Relaxed structures: GaVC2

The amount of Hg in GaVC2 was varied, by putting it in place of one Ga atom in cells of 32 and 16 atoms. In each cell the atoms and the lattice relaxed.

Hg substituting for Ga in GaVC2 (P63mc), 12.5% Hg, relaxed in PBEsol (GPAW) (doubtful):
{"group": "P3m1", "cell": {"a": 6.671, "c": 10.144}, "sites": [["C", "1a", 0, 0, 0.7207], ["C", "1b", "1/3", "2/3", 0.2412], ["C", "1c", "2/3", "1/3", 0.0095], ["C", "1c", "2/3", "1/3", 0.5046], ["C", "3d", 0.1662, 0.3325, 0.5066], ["C", "3d", 0.1792, 0.3584, 0.0139], ["C", "3d", 0.3348, 0.1674, 0.2351], ["C", "3d", 0.501, 0.002, 0.733], ["Ga", "1b", "1/3", "2/3", 0.4461], ["Ga", "3d", 0.3328, 0.1664, 0.4439], ["Ga", "3d", 0.5025, 0.0049, 0.9416], ["Hg", "1a", 0, 0, 0.945], ["V", "1c", "2/3", "1/3", 0.1928], ["V", "1c", "2/3", "1/3", 0.6856], ["V", "3d", 0.1675, 0.335, 0.6872], ["V", "3d", 0.1677, 0.3354, 0.1928]]}

Hg substituting for Ga in GaVC2 (P63mc), 25% Hg, spin-polarized, relaxed in PBEsol (GPAW) (doubtful):
16
Lattice="3.3405 0 0 -1.6702 2.8929 0 0 0 20.4742" pbc="T T T"
C 0 0 0.013
V 0 0 1.859
C 0 1.929 2.274
Ga 0 1.929 4.407
C 0 0 5.012
V 0 0 6.859
C 1.67 0.964 7.27
Hg 1.67 0.964 9.552
C 0 0 10.72
V 0 0 12.563
C 0 1.929 12.807
Ga 0 1.929 14.934
C 0 0 15.473
V 0 0 17.328
C 1.67 0.964 17.757
Ga 1.67 0.964 19.888
